Relaxed structures: Pd2AuIn4

Shear strain was applied to Pd2AuIn4 between [010] and [001]. The strain is the decrease of the right angle between them, in hundredths of a radian. Indices refer to the conventional cell of the ordered crystal (C2/m). On the hexagonal axes of the simpler crystal in which Pd and In aren't told apart, [010] is of the type <11-20>. Only the atoms relaxed in the strained cells.

Pd2AuIn4 (C2/m), relaxed in HISS (our DFT code) (doubtful: the k-mesh, or the interpolation on it, may be too coarse):
{"group": "C2/m", "cell": {"a": 7.481, "b": 4.221, "c": 9.868, "beta": 104.57}, "sites": [["Au", "2a", 0, 0, 0], ["In", "4i", 0.1191, 0.5, 0.8436], ["In", "4i", 0.1947, 0, 0.5914], ["Pd", "4i", 0.0958, 0, 0.2913]]}

Pd2AuIn4 (C2/m), +1.5% shear strain between [010] and [001], relaxed in PBEsol (our DFT code) (doubtful):
{"group": "P-1", "cell": {"a": 4.232, "b": 4.239, "c": 9.791, "alpha": 101.7, "beta": 90.49, "gamma": 119.84}, "sites": [["Au", "1a", 0, 0, 0], ["In", "2i", 0.1965, 0.3935, 0.5916], ["In", "2i", 0.3844, 0.7691, 0.1533], ["Pd", "2i", 0.0969, 0.1948, 0.2903]]}

Pd2AuIn4 (C2/m), +1.5% shear strain between [010] and [001], relaxed in r2SCAN (our DFT code) (doubtful: the k-mesh, or the interpolation on it, may be too coarse):
{"group": "P-1", "cell": {"a": 4.232, "b": 4.246, "c": 9.873, "alpha": 77.88, "beta": 89.89, "gamma": 61.15}, "sites": [["Au", "1a", 0, 0, 0], ["In", "2i", 0.1993, 0.6094, 0.5914], ["In", "2i", 0.3893, 0.2348, 0.1537], ["Pd", "2i", 0.0992, 0.8055, 0.2907]]}

Pd2AuIn4 (C2/m), +1.5% shear strain between [010] and [001], relaxed in HSE06 (our DFT code) (doubtful: the k-mesh, or the interpolation on it, may be too coarse):
{"group": "P-1", "cell": {"a": 4.257, "b": 4.304, "c": 9.838, "alpha": 90.77, "beta": 101.7, "gamma": 119.43}, "sites": [["Au", "1a", 0, 0, 0], ["In", "2i", 0.2249, 0.6085, 0.8439], ["In", "2i", 0.3955, 0.2006, 0.5923], ["Pd", "2i", 0.1968, 0.0989, 0.2912]]}

Pd2AuIn4 (C2/m), +3% shear strain between [010] and [001], relaxed in PBEsol (our DFT code) (doubtful):
{"group": "P-1", "cell": {"a": 4.226, "b": 4.24, "c": 9.763, "alpha": 100.94, "beta": 90.92, "gamma": 119.68}, "sites": [["Au", "1a", 0, 0, 0], ["In", "2i", 0.1966, 0.393, 0.5916], ["In", "2i", 0.3849, 0.7696, 0.1532], ["Pd", "2i", 0.097, 0.1961, 0.2903]]}

Pd2AuIn4 (C2/m), +3% shear strain between [010] and [001], relaxed in r2SCAN (our DFT code) (doubtful: the k-mesh, or the interpolation on it, may be too coarse):
{"group": "P-1", "cell": {"a": 4.225, "b": 4.253, "c": 9.845, "alpha": 78.23, "beta": 89.45, "gamma": 61.15}, "sites": [["Au", "1a", 0, 0, 0], ["In", "2i", 0.1985, 0.6102, 0.5914], ["In", "2i", 0.3894, 0.2341, 0.1537], ["Pd", "2i", 0.1006, 0.804, 0.2907]]}

Pd2AuIn4 (C2/m), +3% shear strain between [010] and [001], relaxed in HSE06 (our DFT code) (doubtful: the k-mesh, or the interpolation on it, may be too coarse):
{"group": "P-1", "cell": {"a": 4.257, "b": 4.297, "c": 9.81, "alpha": 91.2, "beta": 100.93, "gamma": 119.27}, "sites": [["Au", "1a", 0, 0, 0], ["In", "2i", 0.2235, 0.6079, 0.8438], ["In", "2i", 0.3944, 0.2005, 0.5923], ["Pd", "2i", 0.1986, 0.0992, 0.2912]]}

Pd2AuIn4 (C2/m), +4.5% shear strain between [010] and [001], relaxed in PBEsol (our DFT code) (doubtful):
{"group": "P-1", "cell": {"a": 4.219, "b": 4.24, "c": 9.735, "alpha": 100.18, "beta": 91.36, "gamma": 119.52}, "sites": [["Au", "1a", 0, 0, 0], ["In", "2i", 0.1969, 0.3926, 0.5916], ["In", "2i", 0.3858, 0.7703, 0.1533], ["Pd", "2i", 0.0971, 0.1973, 0.2903]]}

Pd2AuIn4 (C2/m), +4.5% shear strain between [010] and [001], relaxed in r2SCAN (our DFT code) (doubtful: the k-mesh, or the interpolation on it, may be too coarse):
{"group": "P-1", "cell": {"a": 4.218, "b": 4.26, "c": 9.816, "alpha": 78.58, "beta": 89.01, "gamma": 61.16}, "sites": [["Au", "1a", 0, 0, 0], ["In", "2i", 0.1976, 0.6108, 0.5914], ["In", "2i", 0.3893, 0.2332, 0.1538], ["Pd", "2i", 0.1019, 0.8025, 0.2908]]}

Pd2AuIn4 (C2/m), +4.5% shear strain between [010] and [001], relaxed in HSE06 (our DFT code) (doubtful: the k-mesh, or the interpolation on it, may be too coarse):
{"group": "P-1", "cell": {"a": 4.258, "b": 4.29, "c": 9.782, "alpha": 91.63, "beta": 100.17, "gamma": 119.11}, "sites": [["Au", "1a", 0, 0, 0], ["In", "2i", 0.2224, 0.6069, 0.8437], ["In", "2i", 0.3934, 0.2003, 0.5923], ["Pd", "2i", 0.2003, 0.0997, 0.2912]]}

Pd2AuIn4 (C2/m), +4.5% shear strain between [010] and [001], relaxed in HISS (our DFT code) (doubtful: the k-mesh, or the interpolation on it, may be too coarse):
{"group": "P-1", "cell": {"a": 4.221, "b": 4.275, "c": 9.779, "alpha": 91.64, "beta": 100.06, "gamma": 118.94}, "sites": [["Au", "1a", 0, 0, 0], ["In", "2i", 0.2203, 0.6035, 0.8436], ["In", "2i", 0.3934, 0.2019, 0.5913], ["Pd", "2i", 0.2009, 0.1005, 0.2913]]}

Pd2AuIn4 (C2/m), +4.5% shear strain between [010] and [001], relaxed in BLYP (SIESTA):
{"group": "P-1", "cell": {"a": 4.482, "b": 4.492, "c": 10.057, "alpha": 100.5, "beta": 91.41, "gamma": 119.43}, "sites": [["Au", "1a", 0, 0, 0], ["In", "2i", 0.1991, 0.3963, 0.597], ["In", "2i", 0.3869, 0.7727, 0.1526], ["Pd", "2i", 0.0982, 0.2007, 0.2913]]}
